PbSn3S8 (Cmmm)

This crystal was derived from PbSn3O8 (Cmmm; itself made from SnO2 by substitution) by replacing O by S.

Structure relaxed by PBEsol in the program VASP. Also run on that structure: r2SCAN (VASP). Relaxed separately: the machine-learned potential SevenNet-0.

Computing times, on virtual CPUs of a shared server
Method | k-points | One run
PBEsol (VASP) | 6×6×4 | 2.4 min on 6 CPUs
r2SCAN (VASP) | 6×6×4 | 4 min on 6 CPUs
SevenNet-0 | n/a | under 1 s on 1 CPU
One run is the wall time to compute the 12-atom cell from scratch, at fixed geometry with those k-points, plus any analysis of its bands, orbitals and charges, which differs between methods.

A machine-learned potential finds that this structure, once disturbed, distorts and gains at least 88 meV per atom. The density of states is a broadened average over interpolated bands, and can be 20% or more from the value at the Fermi level itself. The formation energy's elemental references include the S8 molecule.

The crystal is orthorhombic (Cmmm). Its primitive cell in extended XYZ format, in Å:
12
Lattice="4.3471 -4.3149 0 4.3471 4.3149 0 0 0 7.6676" pbc="T T T"
S 1.625 0 0
S 7.069 0 0
S 4.347 -1.703 5.686
S 4.347 1.703 5.686
S 1.683 0 3.834
S 7.011 0 3.834
S 4.347 -1.703 1.982
S 4.347 1.703 1.982
Sn 0 0 5.731
Sn 4.347 0 3.834
Sn 0 0 1.937
Pb 4.347 0 0

Property | PBEsol | SevenNet-0 | r2SCAN
Formation energy (eV/atom) | −0.151 | −0.133 | n/a
Volume per atom (Å³) | 23.97 | 25.53 | n/a
Density of states within 0.4 eV of E_F (states/eV per atom) | 0.26 | n/a | 0.19

It has no band gap in PBEsol, and the states at the Fermi level are mainly S p.

At 0 K, SevenNet-0 finds it unstable, with imaginary vibration at the zone centre (down to 56i cm⁻¹).